Lu2Ni3MnGe4 (P-4m2)

Lu2Ni3MnGe4 was modelled from Y2Ni3MnGe4 (P-4m2) by replacing Y by Lu.

VASP relaxed the cell in PBEsol, with PBE PAW potentials (Mn_pv, Ni, Ge_d, Lu), a 500 eV cutoff, Gaussian smearing of 0.1 eV. That geometry also served for MS-PBEl (VASP). A copy was also relaxed with the machine-learned potential MACE-MPA-0.

Computing times, on virtual CPUs of a shared Intel Xeon server
Method | k-points | One run
PBEsol (VASP) | 7×7×3 | not given
MS-PBEl (VASP) | 7×7×3 | not given
r2SCAN (GPAW) | 7×7×3 | 4 min on 8 CPUs
MACE-MPA-0 | n/a | under 1 s on 1 CPU
PBEsol+DMFT (w2dynamics) | 10×10×4 | not given
One run is the wall time to compute the 10-atom cell from scratch, at fixed geometry with those k-points, plus any analysis of its bands, orbitals and charges, which differs between methods. DMFT's k-points and times are for primitive cells, which can have fewer atoms, and one run covers its bands and all the iterations of its loop.

The formation energy's elemental references include antiferromagnetic fcc Mn. MS-PBEl is a meta-GGA “made simple”, meant for molecules on metals. The density of states is a broadened average over interpolated bands, and can be 20% or more from the value at the Fermi level itself. The spins were started parallel, and another order may lie lower.

data_Lu2Ni3MnGe4
_symmetry_space_group_name_H-M 'P-4m2'
_symmetry_Int_Tables_number 115
_cell_length_a 3.902
_cell_length_b 3.902
_cell_length_c 9.996
_cell_angle_alpha 90
_cell_angle_beta 90
_cell_angle_gamma 90
loop_
_atom_site_label
_atom_site_fract_x
_atom_site_fract_y
_atom_site_fract_z
Mn1 0 0 0
Ni1 0.5 0.5 0
Ni2 0.5 0 0.3684
Ge1 0.5 0.5 0.5
Ge2 0 0 0.5
Ge3 0.5 0 0.1382
Lu1 0 0.5 0.2536

At 0 K, MACE-MPA-0 finds no imaginary vibration in a supercell of 40 atoms.

Formation energy (eV/atom): PBEsol gives −0.624, MACE-MPA-0 gives −0.595
Spin moment per atom (μB): PBEsol gives 0.17, MS-PBEl gives 0.28
Volume per atom (Å³): PBEsol gives 15.22, MACE-MPA-0 gives 16.09
Bulk modulus (GPa): MACE-MPA-0 gives 105
Density of states at E_F (states/eV per atom): PBEsol gives 0.54, MS-PBEl gives 0.50

It has no band gap in PBEsol, and the states at the Fermi level are mainly Mn d and Ni d. With 10×10×4 k-points in place of 7×7×3, PBEsol gives a spin moment per atom of 0.20 μB. Dynamical mean-field theory (PBEsol+DMFT in w2dynamics; U = 6 eV and J = 0.76 eV on Mn d; U = 8.5 eV and J = 0.93 eV on Ni d; no 4f states) describes the paramagnet at 600 K. Such results depend on U and J. The paramagnet is a bad metal, in which d electrons of Mn scatter too strongly to form quasiparticles, so it has no mass enhancement. It has unscreened d moments of up to 2.1 μB.